Relaxed structures: ZrTaSiN

In ZrTaSiN, every Ta atom was replaced by Mo or W. Each began in the structure of ZrTaSiN, and the atoms and the lattice relaxed within its symmetry.

ZrWSiN (R3m), held on the lattice of ZrTaSiN, relaxed in LDA:
{"group": "R3m", "cell": {"a": 3.237, "c": 18.658}, "sites": [["N", "3a", 0, 0, 0.5066], ["Si", "3a", 0, 0, 0.9919], ["W", "3a", 0, 0, 0.2271], ["Zr", "3a", 0, 0, 0.7743]]}
